Mn2Al2SiGe (Imma)

This crystal was built from MnAlGe (P4/nmm) by replacing 50% of the Ge by Si in an ordered pattern.

Method
PBEsol: plane-wave DFT (VASP), gave the structure
PET-OMat-S: machine-learned potential, relaxed for itself
r2SCAN: meta-GGA DFT (VASP), at the PBEsol geometry

Computing times, on virtual CPUs of a shared Intel Xeon server
Method | k-points | One run
PBEsol (VASP) | 7×7×7 | not given
r2SCAN (VASP) | 7×7×7 | not given
PET-OMat-S | n/a | under 1 s on 1 CPU
PBEsol+DMFT (w2dynamics) | 8×8×8 | 12 min on 8 CPUs
One run is the wall time to compute the 12-atom cell from scratch, at fixed geometry with those k-points, plus any analysis of its bands, orbitals and charges, which differs between methods. DMFT's k-points and times are for primitive cells, which can have fewer atoms, and one run covers its bands and all the iterations of its loop.

The formation energy's elemental references include antiferromagnetic fcc Mn. The spins were started parallel, and another order may lie lower.

Structure
The crystal is orthorhombic (Imma). Its primitive cell in extended XYZ format, in Å:
12
Lattice="-3.8273 3.8273 0 -3.8176 -3.8176 0 3.8225 -0.0048 5.7478" pbc="T T T"
Al -5.734 0.007 1.798
Al -1.911 0.002 1.639
Al -0.002 1.911 3.95
Al 0.002 -1.911 4.108
Mn -3.797 3.797 0
Mn -3.853 0.035 0
Mn -5.706 1.888 0
Mn -1.944 1.944 0
Si 1.911 -0.002 4.322
Si -3.82 -1.906 1.426
Ge -1.911 0.002 4.138
Ge -3.825 1.916 1.61

Properties
Method | Formation energy (eV/atom) | Spin moment per atom (μB) | Volume per atom (Å³) | Bulk modulus (GPa)
PBEsol | −0.296 | 0.53 | 14.00 | n/a
PET-OMat-S | −0.275 | n/a | 14.36 | 128
r2SCAN | n/a | 0.65 | n/a | n/a

It has no band gap in PBEsol, and the states at the Fermi level are mainly Mn d. r2SCAN-L in the program VASP has no result, as it failed a test of convergence. Dynamical mean-field theory (PBEsol+DMFT in w2dynamics; U = 6 eV and J = 0.76 eV on Mn d) describes the paramagnet at 600 K. Such results depend on U and J. The paramagnet is a metal whose quasiparticles are damped, so its mass enhancement is rough. It has a mass enhancement of 3.4 and unscreened d moments of up to 1.5 μB.

Stability
At 0 K, PET-OMat-S finds no imaginary vibration in a supercell of 48 atoms.